Relaxed structures: Zr2Rh2Ag

In Zr2Rh2Ag, one Zr atom in 12 was replaced by Ti, Nb or Hf. All runs used one cell of 30 atoms, in which the atoms and the lattice relaxed.

Zr2Rh2Ag (P4/mbm), relaxed in PBEsol:
{"group": "P4/mbm", "cell": {"a": 7.456, "c": 3.181}, "sites": [["Ag", "2b", 0, 0, 0.5], ["Rh", "4h", 0.1355, 0.3645, 0.5], ["Zr", "4g", 0.1641, 0.6641, 0]]}

Zr2Rh2Ag (P4/mbm), relaxed in HSE06:
{"group": "P4/mbm", "cell": {"a": 7.536, "c": 3.177}, "sites": [["Ag", "2b", 0, 0, 0.5], ["Rh", "4h", 0.136, 0.364, 0.5], ["Zr", "4g", 0.1619, 0.6619, 0]]}

Ti substituting for Zr in Zr2Rh2Ag (P4/mbm), 1 in 12, relaxed in r2SCAN:
{"group": "Amm2", "cell": {"a": 9.533, "b": 10.662, "c": 10.595}, "sites": [["Ag", "4e", 0.5, 0.2491, 0.2495], ["Ag", "8f", 0.1647, 0.2488, 0.2515], ["Rh", "2b", 0.5, 0, 0.1352], ["Rh", "2b", 0.5, 0, 0.8632], ["Rh", "4c", 0.1583, 0, 0.8583], ["Rh", "4c", 0.1683, 0, 0.1342], ["Rh", "4e", 0.5, 0.136, 0.5011], ["Rh", "8f", 0.1622, 0.1344, 0.5044], ["Ti", "2a", 0, 0, 0.6589], ["Zr", "2a", 0, 0, 0.3371], ["Zr", "4c", 0.3307, 0, 0.6641], ["Zr", "4c", 0.3327, 0, 0.3385], ["Zr", "4d", 0, 0.1627, 0.0004], ["Zr", "8f", 0.3326, 0.1634, 0.9975]]}

Ti substituting for Zr in Zr2Rh2Ag (P4/mbm), 1 in 12, relaxed in PBEsol:
{"group": "Amm2", "cell": {"a": 9.481, "b": 10.555, "c": 10.493}, "sites": [["Ag", "4e", 0.5, 0.2491, 0.2495], ["Ag", "8f", 0.1648, 0.2489, 0.2514], ["Rh", "2b", 0.5, 0, 0.1348], ["Rh", "2b", 0.5, 0, 0.8637], ["Rh", "4c", 0.158, 0, 0.8589], ["Rh", "4c", 0.1687, 0, 0.1339], ["Rh", "4e", 0.5, 0.1355, 0.5011], ["Rh", "8f", 0.1621, 0.1341, 0.5043], ["Ti", "2a", 0, 0, 0.6599], ["Zr", "2a", 0, 0, 0.3356], ["Zr", "4c", 0.3307, 0, 0.6652], ["Zr", "4c", 0.3327, 0, 0.3375], ["Zr", "4d", 0, 0.1637, 0.001], ["Zr", "8f", 0.3325, 0.1645, 0.9973]]}

Ti substituting for Zr in Zr2Rh2Ag (P4/mbm), 1 in 12, relaxed in HSE06:
{"group": "Amm2", "cell": {"a": 9.472, "b": 10.665, "c": 10.601}, "sites": [["Ag", "4e", 0.5, 0.249, 0.2497], ["Ag", "8f", 0.1645, 0.2486, 0.2515], ["Rh", "2b", 0.5, 0, 0.1353], ["Rh", "2b", 0.5, 0, 0.8629], ["Rh", "4c", 0.1591, 0, 0.8582], ["Rh", "4c", 0.168, 0, 0.1341], ["Rh", "4e", 0.5, 0.1361, 0.5013], ["Rh", "8f", 0.1625, 0.1346, 0.5044], ["Ti", "2a", 0, 0, 0.6578], ["Zr", "2a", 0, 0, 0.3386], ["Zr", "4c", 0.3306, 0, 0.6629], ["Zr", "4c", 0.3325, 0, 0.3396], ["Zr", "4d", 0, 0.1617, 0.9998], ["Zr", "8f", 0.3327, 0.1622, 0.9978]]}

Nb substituting for Zr in Zr2Rh2Ag (P4/mbm), 1 in 12, relaxed in r2SCAN:
{"group": "Amm2", "cell": {"a": 9.534, "b": 10.676, "c": 10.626}, "sites": [["Ag", "4e", 0.5, 0.2496, 0.2491], ["Ag", "8f", 0.1646, 0.2495, 0.2515], ["Nb", "2a", 0, 0, 0.6598], ["Rh", "2b", 0.5, 0, 0.1356], ["Rh", "2b", 0.5, 0, 0.8638], ["Rh", "4c", 0.16, 0, 0.8596], ["Rh", "4c", 0.1694, 0, 0.1343], ["Rh", "4e", 0.5, 0.1362, 0.4998], ["Rh", "8f", 0.1629, 0.1343, 0.5036], ["Zr", "2a", 0, 0, 0.3348], ["Zr", "4c", 0.332, 0, 0.6642], ["Zr", "4c", 0.3331, 0, 0.3379], ["Zr", "4d", 0, 0.1631, 0.0024], ["Zr", "8f", 0.3326, 0.1635, 0.9978]]}

Nb substituting for Zr in Zr2Rh2Ag (P4/mbm), 1 in 12, relaxed in PBEsol:
{"group": "Amm2", "cell": {"a": 9.483, "b": 10.565, "c": 10.523}, "sites": [["Ag", "4e", 0.5, 0.2496, 0.2492], ["Ag", "8f", 0.1645, 0.2499, 0.2513], ["Nb", "2a", 0, 0, 0.6613], ["Rh", "2b", 0.5, 0, 0.1351], ["Rh", "2b", 0.5, 0, 0.8642], ["Rh", "4c", 0.1602, 0, 0.8606], ["Rh", "4c", 0.1697, 0, 0.1341], ["Rh", "4e", 0.5, 0.1357, 0.5], ["Rh", "8f", 0.1629, 0.134, 0.5031], ["Zr", "2a", 0, 0, 0.3335], ["Zr", "4c", 0.3319, 0, 0.6652], ["Zr", "4c", 0.3332, 0, 0.3369], ["Zr", "4d", 0, 0.1641, 0.0027], ["Zr", "8f", 0.3325, 0.1646, 0.9977]]}

Nb substituting for Zr in Zr2Rh2Ag (P4/mbm), 1 in 12, relaxed in HSE06:
{"group": "Amm2", "cell": {"a": 9.472, "b": 10.679, "c": 10.627}, "sites": [["Ag", "4e", 0.5, 0.2497, 0.2491], ["Ag", "8f", 0.1646, 0.2497, 0.2514], ["Nb", "2a", 0, 0, 0.6592], ["Rh", "2b", 0.5, 0, 0.1358], ["Rh", "2b", 0.5, 0, 0.8637], ["Rh", "4c", 0.1605, 0, 0.8595], ["Rh", "4c", 0.169, 0, 0.1343], ["Rh", "4e", 0.5, 0.1362, 0.4996], ["Rh", "8f", 0.163, 0.1342, 0.5037], ["Zr", "2a", 0, 0, 0.3359], ["Zr", "4c", 0.3318, 0, 0.6632], ["Zr", "4c", 0.3331, 0, 0.3388], ["Zr", "4d", 0, 0.1622, 0.0019], ["Zr", "8f", 0.3326, 0.1626, 0.9981]]}

Hf substituting for Zr in Zr2Rh2Ag (P4/mbm), 1 in 12, relaxed in r2SCAN:
{"group": "Amm2", "cell": {"a": 9.578, "b": 10.661, "c": 10.647}, "sites": [["Ag", "4e", 0.5, 0.2499, 0.2502], ["Ag", "8f", 0.166, 0.25, 0.2501], ["Hf", "2a", 0, 0, 0.6611], ["Rh", "2b", 0.5, 0, 0.1359], ["Rh", "2b", 0.5, 0, 0.864], ["Rh", "4c", 0.1649, 0, 0.8633], ["Rh", "4c", 0.1669, 0, 0.1357], ["Rh", "4e", 0.5, 0.1359, 0.5005], ["Rh", "8f", 0.1658, 0.1358, 0.5005], ["Zr", "2a", 0, 0, 0.3368], ["Zr", "4c", 0.3329, 0, 0.6633], ["Zr", "4c", 0.3332, 0, 0.3373], ["Zr", "4d", 0, 0.1629, 0.9998], ["Zr", "8f", 0.3334, 0.163, 0.9999]]}

Hf substituting for Zr in Zr2Rh2Ag (P4/mbm), 1 in 12, relaxed in PBEsol:
{"group": "Amm2", "cell": {"a": 9.531, "b": 10.551, "c": 10.542}, "sites": [["Ag", "4e", 0.5, 0.2499, 0.2502], ["Ag", "8f", 0.1662, 0.25, 0.7501], ["Hf", "2a", 0, 0, 0.6621], ["Rh", "2b", 0.5, 0, 0.1355], ["Rh", "2b", 0.5, 0, 0.8645], ["Rh", "4c", 0.165, 0, 0.864], ["Rh", "4c", 0.1669, 0, 0.1354], ["Rh", "4e", 0.5, 0.1355, 0.5005], ["Rh", "8f", 0.166, 0.1354, 0.5003], ["Zr", "2a", 0, 0, 0.3357], ["Zr", "4c", 0.3329, 0, 0.6643], ["Zr", "4c", 0.3332, 0, 0.3363], ["Zr", "4d", 0, 0.1639, 0], ["Zr", "8f", 0.3334, 0.164, 0.9999]]}

Hf substituting for Zr in Zr2Rh2Ag (P4/mbm), 1 in 12, relaxed in HSE06:
{"group": "Amm2", "cell": {"a": 9.518, "b": 10.666, "c": 10.657}, "sites": [["Ag", "4e", 0.5, 0.2499, 0.2502], ["Ag", "8f", 0.1663, 0.2499, 0.2501], ["Hf", "2a", 0, 0, 0.6605], ["Rh", "2b", 0.5, 0, 0.136], ["Rh", "2b", 0.5, 0, 0.8639], ["Rh", "4c", 0.1656, 0, 0.8636], ["Rh", "4c", 0.1667, 0, 0.1358], ["Rh", "4e", 0.5, 0.1361, 0.5005], ["Rh", "8f", 0.1662, 0.1359, 0.5002], ["Zr", "2a", 0, 0, 0.3381], ["Zr", "4c", 0.333, 0, 0.662], ["Zr", "4c", 0.3331, 0, 0.3383], ["Zr", "4d", 0, 0.1618, 0.9995], ["Zr", "8f", 0.3334, 0.1618, 0.0001]]}
